Relaxed structures: CeMg

In CeMg, every Ce atom was replaced by Sc, Cd or La. Each began in the structure of CeMg, and the atoms and the lattice relaxed within its symmetry.

CeMg (Pm-3m), spin-polarized, relaxed in PBE (VASP):
{"group": "Pm-3m", "cell": {"a": 3.847}, "sites": [["Ce", "1a", 0, 0, 0], ["Mg", "1b", 0.5, 0.5, 0.5]]}

CdMg (Pm-3m), unstable to distortion according to a learned potential, relaxed in PBE (VASP):
{"group": "Pm-3m", "cell": {"a": 3.51}, "sites": [["Cd", "1a", 0, 0, 0], ["Mg", "1b", 0.5, 0.5, 0.5]]}

ScMg (Pm-3m), held on the lattice of CeMg, relaxed in PBE (VASP):
{"group": "Pm-3m", "cell": {"a": 3.847}, "sites": [["Mg", "1b", 0.5, 0.5, 0.5], ["Sc", "1a", 0, 0, 0]]}
